Relaxed structures: RuCuAl4

Films of RuCuAl4 with (11-20) faces were cut to different thicknesses. Each has the bulk's composition, and bare surfaces. Indices refer to the conventional cell of the ordered crystal (R-3m). On the cubic axes of the simpler crystal in which Cu and Ru aren't told apart, (11-20) is of the type {110}. The in-plane lattice was held at the bulk's, and all atoms relaxed.

The (11-20) surface of RuCuAl4 (R-3m), 4.1 Å film, relaxed in r2SCAN (VASP):
12
Lattice="7.1725 0.0056 0 -2.3242 6.6706 0 0 0 15.0366" pbc="T T F"
Ru 2.424 3.338 6.424
Cu 0 0 6.518
Al 0.016 2.473 6.501
Al 4.832 4.203 6.501
Al 2.255 0.884 6.825
Al 2.593 5.792 6.825
Al 3.755 2.457 8.212
Al 1.093 4.219 8.212
Al 5.994 0.868 8.536
Cu -1.162 3.335 8.519
Al -1.146 5.809 8.536
Ru 3.586 0.003 8.613

The (11-20) surface of RuCuAl4 (R-3m), 6.1 Å film, relaxed in r2SCAN (VASP):
18
Lattice="7.1725 0.0056 0 -2.3242 6.6706 0 0 0 17.0733" pbc="T T F"
Ru 2.424 3.338 6.399
Cu 0 0 6.556
Al 0.078 2.499 6.595
Al 4.771 4.178 6.595
Al 2.329 0.914 6.672
Al 2.519 5.762 6.672
Ru 3.586 0.003 8.537
Al 5.942 0.883 8.537
Al 3.493 2.578 8.537
Cu -1.162 3.335 8.537
Al 1.356 4.098 8.537
Al -1.094 5.794 8.537
Al 2.329 0.914 10.401
Al 2.519 5.762 10.401
Cu 0 0 10.517
Al 0.078 2.499 10.479
Al 4.771 4.178 10.479
Ru 2.424 3.338 10.675

The (11-20) surface of RuCuAl4 (R-3m), 8.1 Å film, relaxed in r2SCAN (VASP):
24
Lattice="7.1725 0.0056 0 -2.3242 6.6706 0 0 0 19.1099" pbc="T T F"
Ru 2.424 3.338 6.428
Cu 0 0 6.542
Al 2.299 0.92 6.611
Al 0.073 2.503 6.619
Al 4.776 4.173 6.619
Al 2.549 5.756 6.611
Ru 3.586 0.003 8.425
Al 3.503 2.536 8.528
Al 1.345 4.14 8.528
Al 5.946 0.852 8.556
Cu -1.162 3.335 8.56
Al -1.098 5.824 8.556
Cu 0 0 10.55
Al 2.507 0.805 10.582
Al 0.064 2.489 10.553
Al 4.784 4.188 10.553
Al 2.341 5.871 10.582
Ru 2.424 3.338 10.685
Al 5.938 0.838 12.491
Al 3.711 2.421 12.499
Al 1.137 4.255 12.499
Al -1.089 5.838 12.491
Cu -1.162 3.335 12.568
Ru 3.586 0.003 12.682

The (11-20) surface of RuCuAl4 (R-3m), 8.1 Å film, relaxed in PBEsol (VASP):
24
Lattice="7.1638 0.0048 0 -2.3221 6.6646 0 0 0 19.1099" pbc="T T F"
Ru 2.421 3.335 6.445
Cu 0 0 6.536
Al 2.306 0.911 6.593
Al 0.071 2.506 6.611
Al 4.77 4.163 6.611
Al 2.536 5.758 6.593
Ru 3.582 0.002 8.427
Al 3.502 2.53 8.535
Al 1.34 4.139 8.535
Al 5.94 0.849 8.553
Cu -1.161 3.332 8.563
Al -1.098 5.821 8.553
Cu 0 0 10.547
Al 2.501 0.807 10.575
Al 0.063 2.488 10.557
Al 4.779 4.181 10.557
Al 2.34 5.862 10.575
Ru 2.421 3.335 10.682
Al 5.932 0.831 12.499
Al 3.697 2.426 12.517
Al 1.145 4.243 12.517
Al -1.09 5.838 12.499
Cu -1.161 3.332 12.574
Ru 3.582 0.002 12.665
